Crystal record: Cs6Cr2O7 (P21/c)

The starting structure is Materials Project mp-1193081.

VASP relaxed the atoms and the lattice in PBE+U, with PBE PAW potentials (O, Cr_pv, Cs_sv), a 520 eV cutoff, Gaussian smearing of 0.05 eV, U = 3.7 eV on Cr d and 4×2×2 k-points along the computed cell's own vectors. r2SCAN was run once at that geometry, with no U, from the same starting spins. Its potential for Cr has the 3p shell in the core. The spins are collinear and spin–orbit coupling is left out, so no moment has an orbital part. An atom's moment is the part within a sphere round it, so the atoms' moments needn't add up to the cell's. In a test, such moments on V to Ni lay typically 0.2 to 0.4 μB from measured ordered moments. In a test, a search of spin orders like the one below ended with antiparallel spins for three in four known antiferromagnets, and with parallel ones for seven in eight ferromagnets.

Computing times, on virtual CPUs of a shared Intel Xeon server
Method | k-points | Work | Runs | Total CPU time
PBE+U (VASP) | 4×2×2 | 1 cell of 30 atoms, relaxed | 7 | 7 h
r2SCAN (VASP) | 4×2×2 | 1 cell of 30 atoms, fixed geometry | 1 | 2.3 h
A total includes any relaxation, mostly from another method's geometry, and further runs for band edges, spin states, other properties or references, whose cells and meshes can differ.

The PBE+U formation energy is against the pure elements, each relaxed by the same method but with no U on Cr. It includes the fitted corrections of Wang et al. (2021) that the Materials Project uses: −0.687 eV for each O and −1.999 eV for each Cr. In a test on known compounds, such values lay typically 0.05 eV per atom from measured enthalpies, and over 0.18 in one case of ten. It doesn't show whether the crystal is stable against other compounds.

Net spin moment of the 30-atom cell: PBE+U gives 0.00 μB, r2SCAN gives 0.00 μB
Formation energy: PBE+U gives −1.879 eV/atom
Volume: PBE+U gives 24.51 Å³ per atom

In PBE+U the state given has antiparallel spins that cancel, and a gap at the computed k-points. Its spins started with sizes of 4 μB on Cr. The crystal was first relaxed from a start with parallel spins, and two other patterns of signs were then tried at that geometry. The lower lay 26 meV per atom of Cr below the first state, so it was relaxed in its turn and is the one given. The first had parallel spins, with a net moment of 8.00 μB for this cell. An order that wasn't tried may lie lower. The relaxation kept the symmetry of the atoms and their starting spins. Any distortions of under 0.02 Å were then averaged out.

The crystal is monoclinic (P21/c). Its 30-atom cell in fractional coordinates:
a, b, c = 7.335, 9.935, 12.37 Å; α, β, γ = 90°, 125.35°, 90°
O 0 0 0
O 0 0.5 0.5
O 0.2381 0.9161 0.284
O 0.7619 0.4161 0.216
O 0.7619 0.0839 0.716
O 0.2381 0.5839 0.784
O 0.001 0.7177 0.0685
O 0.999 0.2177 0.4315
O 0.999 0.2823 0.9315
O 0.001 0.7823 0.5685
O 0.4217 0.8384 0.1337
O 0.5783 0.3384 0.3663
O 0.5783 0.1616 0.8663
O 0.4217 0.6616 0.6337
Cr 0.8263 0.3658 0.3733
Cr 0.8263 0.1342 0.8733
Cr 0.1737 0.8658 0.1267
Cr 0.1737 0.6342 0.6267
Cs 0.0955 0.2123 0.2205
Cs 0.9045 0.7123 0.2795
Cs 0.9045 0.7877 0.7795
Cs 0.0955 0.2877 0.7205
Cs 0.2955 0.528 0.0479
Cs 0.7045 0.028 0.4521
Cs 0.7045 0.472 0.9521
Cs 0.2955 0.972 0.5479
Cs 0.5459 0.6446 0.4169
Cs 0.4541 0.1446 0.0831
Cs 0.4541 0.3554 0.5831
Cs 0.5459 0.8554 0.9169

Spin moments in μB, in the same order of atoms:
PBE+U: 0.00 0.00 0.02 −0.02 −0.02 0.02 0.01 −0.01 −0.01 0.01 0.02 −0.02 −0.02 0.02 1.95 1.95 −1.95 −1.95 0.00 0.00 0.00 0.00 0.00 0.00 0.00 0.00 0.00 0.00 0.00 0.00
r2SCAN: 0.00 0.00 −0.01 0.01 0.01 −0.01 −0.01 0.01 0.01 −0.01 0.00 0.00 0.00 0.00 1.80 1.80 −1.80 −1.80 0.00 0.00 0.00 0.00 0.00 0.00 0.00 0.00 0.00 0.00 0.00 0.00